Ta3NiAl2B (Fd-3m)

The starting structure is that of Ti3NiAl2C (Fd-3m), with Ti replaced by Ta, and C replaced by B.

Method
VASP relaxed the atoms and the lattice in PBE, with PBE PAW potentials (B, Al, Ni_pv, Ta_pv), a 520 eV cutoff, Gaussian smearing of 0.1 eV and 4×4×4 k-points along the computed cell's own vectors. The spins are collinear and spin–orbit coupling is left out, so no moment has an orbital part. An atom's moment is the part within a sphere round it, so the atoms' moments needn't add up to the cell's.

Computing times, on virtual CPUs of a shared server
Method | k-points | Work | Runs | Total CPU time
PBE (VASP) | 4×4×4 | 1 cell of 28 atoms, relaxed | 5 | 3.2 h
A total includes any relaxation, mostly from another method's geometry, and further runs for band edges, spin states, other properties or references, whose cells and meshes can differ.

The PBE formation energy is against the pure elements, each relaxed by the same method, and has no fitted corrections. In a test on known compounds, such values lay typically 0.05 eV per atom from measured enthalpies, and over 0.18 in one case of ten. It doesn't show whether the crystal is stable against other compounds.

Results
Property | Method and value
Net spin moment of the 28-atom cell | PBE gives 0.00 μB
Formation energy | PBE gives −0.533 eV/atom
Volume | PBE gives 14.44 Å³ per atom

In PBE the state given has no atom with a moment of 0.1 μB or more, and no gap or one of under 0.1 eV. Its spins started with sizes of 1.5 μB on Ni. The crystal was first relaxed from a start with parallel spins, and two other patterns of signs were then tried at that geometry. Both ended with much the same moments as the first. An order that wasn't tried may lie lower. The relaxation kept the symmetry of the atoms and their starting spins. Any distortions of under 0.02 Å were then averaged out.

Structure
The crystal is cubic, Fd-3m (No. 227, origin choice 1), with a = 11.737 Å. These and the sites are of the conventional cell, and the computed one has 28 atoms.

Element | Site | Position | Spin moment in PBE (μB)
B | 16d | 0.1250, 0.1250, 0.6250 | 0.00
Al | 32e | 0.1671, 0.1671, 0.3329 | 0.00
Ni | 16c | 0.1250, 0.1250, 0.1250 | 0.00
Ta | 48f | 0, 0, 0.3096 | 0.00